Crystal record: Cu2GaAl3 (P-4m2)

The starting structure is a calculated one from the Open Quantum Materials Database.

Our DFT code relaxed the cell in r2SCAN, with our DFT code's soft PAW datasets, plane waves to 500 eV, Gaussian smearing of 0.1 eV. A copy was also relaxed with the hybrid HSE06 (our DFT code).

Computing times, on virtual CPUs of a shared AMD EPYC server
Method | k-points | One run
r2SCAN (our DFT code) | 9×9×6 | 46 s on 1 CPU
r2SCAN+rVV10 (our DFT code) | 9×9×6 | 26 s on 1 CPU
HSE06 (our DFT code) | 7×7×5 | 78 s on 2 CPUs
One run is the wall time to compute the 6-atom cell from scratch, at fixed geometry with those k-points, plus any analysis of its bands, orbitals and charges, which differs between methods.

The plasma energy is the unscreened one, from the bands' slopes on the Fermi surface, which was sampled on a fine grid of its own, and not on the k-mesh. It is not the plasmon's energy, which is shifted by transitions between bands. Among metals that have been measured, Drude fits to optical data mostly come within 10% of such values for simple and noble metals. They are up to about 40% lower for transition metals and their compounds, and lower still for strongly correlated ones. The mean over directions is a root mean square. The resistivity is only the part that phonons cause in a perfect, ordered crystal, by the Boltzmann equation with harmonic phonons and no thermal expansion. In tests, half of 74 compounds measured 1.1 to 2 times r2SCAN's value, or 1.2 to 2.1 times PBEsol's, in part from their defects. A quarter measured more, carbides often several times as much, and a few about a third less than was computed. The mean over directions is the inverse of the mean conductivity, and is near a polycrystal's value. HSE06 tends to make a metal's bands too wide and its moments too large, so a GGA is often nearer to measurement.

The crystal is tetragonal (P-4m2). Its primitive cell in JSON:
{"lattice_angstrom": [[4.0673, 0.0, 0.0], [0.0, 4.0673, 0.0], [0.0, 0.0, 5.6786]], "species": ["Al", "Al", "Al", "Cu", "Cu", "Ga"], "fractional": [[0.5, 0.5, 0.0], [0.5, 0.5, 0.5], [0.0, 0.0, 0.5], [0.0, 0.5, 0.2512], [0.5, 0.0, 0.7488], [0.0, 0.0, 0.0]]}

At 0 K, r2SCAN finds no imaginary vibration in a supercell of 108 atoms.

Property | Method and value
Formation energy (eV/atom) | r2SCAN gives −0.187, HSE06 gives −0.147
Volume per atom (Å³) | r2SCAN gives 15.66, HSE06 gives 15.93
Resistivity from phonons at 300 K (mean over directions), in μΩ cm | r2SCAN gives 4.76
Drude plasma energy (mean over directions), in eV | r2SCAN gives 8.05

It has no band gap in r2SCAN. It has none in HSE06 either. GAM in the program VASP disagrees on the formation energy, giving 0.279 eV/atom.